Relaxed structures: PdPb2

Films of PdPb2 with (101) faces were cut to different thicknesses. Each has the bulk's composition, and bare surfaces. The in-plane lattice was held at the bulk's, and all atoms relaxed.

The (101) surface of PdPb2 (I4/mcm), 4.4 Å film, relaxed in LDA (SIESTA):
6
Lattice="5.6415 0.0033 0 -1.4829 5.4432 0 0 0 15.993" pbc="T T F"
Pb 2.04 4.476 6.467
Pb 4.872 1.996 7.184
Pd -0.847 4.997 7.181
Pb 2.257 1.182 8.809
Pd 0.852 3.621 8.812
Pb 3.606 4.145 9.526

The (101) surface of PdPb2 (I4/mcm), 6.7 Å film, relaxed in LDA (SIESTA):
9
Lattice="5.6415 0.0033 0 -1.4829 5.4432 0 0 0 18.2134" pbc="T T F"
Pb 2.061 4.162 6.638
Pb 5.033 2.016 7.021
Pd -0.917 4.863 7.246
Pb 2.31 1.223 8.512
Pd 0.654 3.622 9.107
Pb 3.545 4.591 9.701
Pd 2.264 2.434 10.967
Pb 5.075 1.984 11.192
Pb 0.804 5.122 11.575

The (101) surface of PdPb2 (I4/mcm), 8.9 Å film, relaxed in LDA (SIESTA):
12
Lattice="5.6415 0.0033 0 -1.4829 5.4432 0 0 0 20.4339" pbc="T T F"
Pb 1.948 4.558 6.603
Pb -0.521 2.216 7.006
Pd -0.896 5.034 7.23
Pb 2.309 1.364 8.637
Pd 0.742 3.791 9.162
Pb 3.513 4.494 9.605
Pb 5.104 1.859 10.829
Pd 2.234 2.559 11.272
Pb 0.667 4.986 11.796
Pd 3.871 1.315 13.204
Pb 3.496 4.134 13.428
Pb 1.028 1.792 13.831

The (101) surface of PdPb2 (I4/mcm), 11.1 Å film, relaxed in LDA (SIESTA):
15
Lattice="5.6415 0.0033 0 -1.4829 5.4432 0 0 0 22.6543" pbc="T T F"
Pb 1.967 4.307 6.596
Pb 5.048 2.066 7.046
Pd -0.856 4.92 7.193
Pb 2.284 1.28 8.631
Pd 0.691 3.674 9.202
Pb 3.477 4.438 9.535
Pb 5.03 1.796 10.911
Pd 2.174 2.534 11.327
Pb 0.71 5.095 11.743
Pb 3.667 4.292 13.12
Pd 3.665 1.404 13.453
Pb 0.935 2.31 14.023
Pd 5.274 0.239 15.461
Pb 0.966 5.183 15.608
Pb 3.939 2.801 16.059
